Relaxed structures: TiWCoPt

In TiWCoPt, a fraction x of the Pt atoms was replaced by Cu. Every composition used one cell of 8 atoms with 2 of these sites, and the atoms and the lattice relaxed.

TiWCoPt (Pmmm), relaxed in rev-vdW-DF2 (VASP):
{"group": "Pmmm", "cell": {"a": 3.672, "b": 3.864, "c": 3.947}, "sites": [["Co", "1g", 0, 0.5, 0.5], ["Pt", "1f", 0.5, 0.5, 0], ["Ti", "1a", 0, 0, 0], ["W", "1d", 0.5, 0, 0.5]]}

TiWCoPt (Pmmm), relaxed in vdW-DF3-opt2 (Quantum ESPRESSO):
{"group": "Pmmm", "cell": {"a": 3.662, "b": 3.861, "c": 3.949}, "sites": [["Co", "1g", 0, 0.5, 0.5], ["Pt", "1f", 0.5, 0.5, 0], ["Ti", "1a", 0, 0, 0], ["W", "1d", 0.5, 0, 0.5]]}

TiWCoPt (Pmmm), relaxed in r2SCAN+rVV10 (our DFT code):
{"group": "Pmmm", "cell": {"a": 3.66, "b": 3.85, "c": 3.937}, "sites": [["Co", "1g", 0, 0.5, 0.5], ["Pt", "1f", 0.5, 0.5, 0], ["Ti", "1a", 0, 0, 0], ["W", "1d", 0.5, 0, 0.5]]}

TiWCoPt (Pmmm), relaxed in LDA (SIESTA):
{"group": "Pmmm", "cell": {"a": 3.614, "b": 3.815, "c": 3.91}, "sites": [["Co", "1g", 0, 0.5, 0.5], ["Pt", "1f", 0.5, 0.5, 0], ["Ti", "1a", 0, 0, 0], ["W", "1d", 0.5, 0, 0.5]]}

Ti2W2Co2CuPt (Fmmm), relaxed in PBEsol (our DFT code):
{"group": "Fmmm", "cell": {"a": 7.184, "b": 7.612, "c": 7.855}, "sites": [["Co", "8d", 0.25, 0, 0.25], ["Cu", "4a", 0, 0, 0], ["Pt", "4b", 0, 0, 0.5], ["Ti", "8e", 0.25, 0.25, 0], ["W", "8c", 0, 0.25, 0.25]]}

Ti2W2Co2CuPt (Fmmm), relaxed in rev-vdW-DF2 (VASP):
{"group": "Fmmm", "cell": {"a": 7.213, "b": 7.659, "c": 7.908}, "sites": [["Co", "8d", 0.25, 0, 0.25], ["Cu", "4a", 0, 0, 0], ["Pt", "4b", 0, 0, 0.5], ["Ti", "8e", 0.25, 0.25, 0], ["W", "8c", 0, 0.25, 0.25]]}

Ti2W2Co2CuPt (Fmmm), relaxed in vdW-DF3-opt2 (Quantum ESPRESSO):
{"group": "Fmmm", "cell": {"a": 7.204, "b": 7.648, "c": 7.894}, "sites": [["Co", "8d", 0.25, 0, 0.25], ["Cu", "4a", 0, 0, 0], ["Pt", "4b", 0, 0, 0.5], ["Ti", "8e", 0.25, 0.25, 0], ["W", "8c", 0, 0.25, 0.25]]}

Ti2W2Co2CuPt (Fmmm), relaxed in r2SCAN+rVV10 (our DFT code):
{"group": "Fmmm", "cell": {"a": 7.189, "b": 7.636, "c": 7.877}, "sites": [["Co", "8d", 0.25, 0, 0.25], ["Cu", "4a", 0, 0, 0], ["Pt", "4b", 0, 0, 0.5], ["Ti", "8e", 0.25, 0.25, 0], ["W", "8c", 0, 0.25, 0.25]]}

Ti2W2Co2CuPt (Fmmm), relaxed in HSE06 (our DFT code):
{"group": "Fmmm", "cell": {"a": 7.278, "b": 7.679, "c": 7.776}, "sites": [["Co", "8d", 0.25, 0, 0.25], ["Cu", "4a", 0, 0, 0], ["Pt", "4b", 0, 0, 0.5], ["Ti", "8e", 0.25, 0.25, 0], ["W", "8c", 0, 0.25, 0.25]]}

Ti2W2Co2CuPt (Fmmm), relaxed in HSEsol (our DFT code):
{"group": "Fmmm", "cell": {"a": 7.203, "b": 7.616, "c": 7.726}, "sites": [["Co", "8d", 0.25, 0, 0.25], ["Cu", "4a", 0, 0, 0], ["Pt", "4b", 0, 0, 0.5], ["Ti", "8e", 0.25, 0.25, 0], ["W", "8c", 0, 0.25, 0.25]]}

Ti2W2Co2CuPt (Fmmm), relaxed in LDA (SIESTA):
{"group": "Fmmm", "cell": {"a": 7.111, "b": 7.547, "c": 7.81}, "sites": [["Co", "8d", 0.25, 0, 0.25], ["Cu", "4a", 0, 0, 0], ["Pt", "4b", 0, 0, 0.5], ["Ti", "8e", 0.25, 0.25, 0], ["W", "8c", 0, 0.25, 0.25]]}

TiWCoCu (Pmmm), relaxed in PBEsol (our DFT code):
{"group": "Pmmm", "cell": {"a": 3.553, "b": 3.733, "c": 3.906}, "sites": [["Co", "1g", 0, 0.5, 0.5], ["Cu", "1f", 0.5, 0.5, 0], ["Ti", "1a", 0, 0, 0], ["W", "1d", 0.5, 0, 0.5]]}

TiWCoCu (Pmmm), relaxed in vdW-DF3-opt2 (Quantum ESPRESSO):
{"group": "Pmmm", "cell": {"a": 3.571, "b": 3.746, "c": 3.917}, "sites": [["Co", "1g", 0, 0.5, 0.5], ["Cu", "1f", 0.5, 0.5, 0], ["Ti", "1a", 0, 0, 0], ["W", "1d", 0.5, 0, 0.5]]}

TiWCoCu (Pmmm), relaxed in HSE06 (our DFT code):
{"group": "Pmmm", "cell": {"a": 3.551, "b": 3.791, "c": 3.9}, "sites": [["Co", "1g", 0, 0.5, 0.5], ["Cu", "1f", 0.5, 0.5, 0], ["Ti", "1a", 0, 0, 0], ["W", "1d", 0.5, 0, 0.5]]}

TiWCoCu (Pmmm), relaxed in HSEsol (our DFT code):
{"group": "Pmmm", "cell": {"a": 3.513, "b": 3.757, "c": 3.874}, "sites": [["Co", "1g", 0, 0.5, 0.5], ["Cu", "1f", 0.5, 0.5, 0], ["Ti", "1a", 0, 0, 0], ["W", "1d", 0.5, 0, 0.5]]}

TiWCoCu (Pmmm), relaxed in LDA (SIESTA):
{"group": "Pmmm", "cell": {"a": 3.527, "b": 3.691, "c": 3.872}, "sites": [["Co", "1g", 0, 0.5, 0.5], ["Cu", "1f", 0.5, 0.5, 0], ["Ti", "1a", 0, 0, 0], ["W", "1d", 0.5, 0, 0.5]]}
